Relaxed structures: SO2

In SO2, every S atom was replaced by Se or Te. Each began in the structure of SO2, and the atoms and the lattice relaxed within its symmetry.

SeO2 (Aea2), unstable to distortion according to a learned potential, relaxed in r2SCAN+D3(BJ) (VASP) (doubtful):
{"group": "Aea2", "cell": {"a": 5.81, "b": 5.636, "c": 5.807}, "sites": [["O", "8b", 0.1561, 0.3284, 0.3666], ["Se", "4a", 0, 0, 0.0307]]}

SeO2 (Aea2), unstable to distortion according to a learned potential, relaxed in rev-vdW-DF2 (VASP):
{"group": "Aea2", "cell": {"a": 5.835, "b": 5.604, "c": 5.794}, "sites": [["O", "8b", 0.1561, 0.3238, 0.3655], ["Se", "4a", 0, 0, 0.033]]}

TeO2 (Aea2), unstable to distortion according to a learned potential, relaxed in r2SCAN+D3(BJ) (VASP) (doubtful):
{"group": "Aea2", "cell": {"a": 6.024, "b": 5.666, "c": 4.941}, "sites": [["O", "8b", 0.1545, 0.3267, 0.3307], ["Te", "4a", 0, 0, 0.1027]]}

TeO2 (Aea2), unstable to distortion according to a learned potential, relaxed in rev-vdW-DF2 (VASP):
{"group": "Aea2", "cell": {"a": 5.834, "b": 5.592, "c": 5.136}, "sites": [["O", "8b", 0.1646, 0.3168, 0.3315], ["Te", "4a", 0, 0, 0.101]]}
